Tetragonal Ba2La2InGa3Al4 from first principles

Ba2La2InGa3Al4 was built from BaSrGa2Al2 (P4mm) by replacing 25% of the Ga by In in an ordered pattern, then replacing Sr by La.

How was it computed?
We optimised the atoms and lattice with plane-wave PBEsol, keeping the symmetry. For comparison we relaxed it with the hybrid HSE06, the machine-learned potential PET-OMat-S and r2SCAN.

Computing times, on virtual CPUs of a shared AMD EPYC server
Method | k-points | One run
PBEsol | 6×6×6 | 54 s on 1 CPU
r2SCAN | 6×6×6 | 72 s on 1 CPU
HSE06 | 6×6×6 | 56 s on 12 CPUs
PET-OMat-S | n/a | under 1 s on 1 CPU
One run is the wall time to compute the 12-atom cell from scratch, at fixed geometry with those k-points, plus any analysis of its bands, orbitals and charges, which differs between methods.

HSE06 tends to make a metal's bands too wide and its moments too large, so a GGA is often nearer to measurement. The density of states is a broadened average over interpolated bands, and can be 20% or more from the value at the Fermi level itself.

What does the calculation predict?
Property | PBEsol | HSE06 | PET-OMat-S | r2SCAN
Formation energy (eV/atom) | −0.405 | −0.453 | −0.404 | −0.460
Volume per atom (Å³) | 26.06 | 27.51 | 27.54 | 27.42
Bulk modulus (GPa) | 34 | n/a | 30 | 31
Density of states within 0.4 eV of E_F (states/eV per atom) | 0.73 | 0.58 | n/a | 0.64
Shear modulus (GPa) | 22 | n/a | 17 | 22
Debye temperature from elasticity (K) | 226 | n/a | 205 | 231

It has no band gap in PBEsol. It has none in HSE06 either.

What is known of its stability?
At 0 K, PBEsol finds no imaginary vibration at the zone centre.

Where are the atoms?
{"space_group": "I4mm (No. 107)", "abc_angstrom": [6.292, 6.292, 15.801], "angles": [90, 90, 90], "sites": [["Al", "8c", 0.2697, 0.2697, 0.336], ["In", "2a", 0, 0, 0.2345], ["Ga", "2a", 0, 0, 0.7221], ["Ga", "4b", 0, 0.5, 0.4304], ["La", "4b", 0, 0.5, 0.1863], ["Ba", "2a", 0, 0, 0.0099], ["Ba", "2a", 0, 0, 0.4991]]}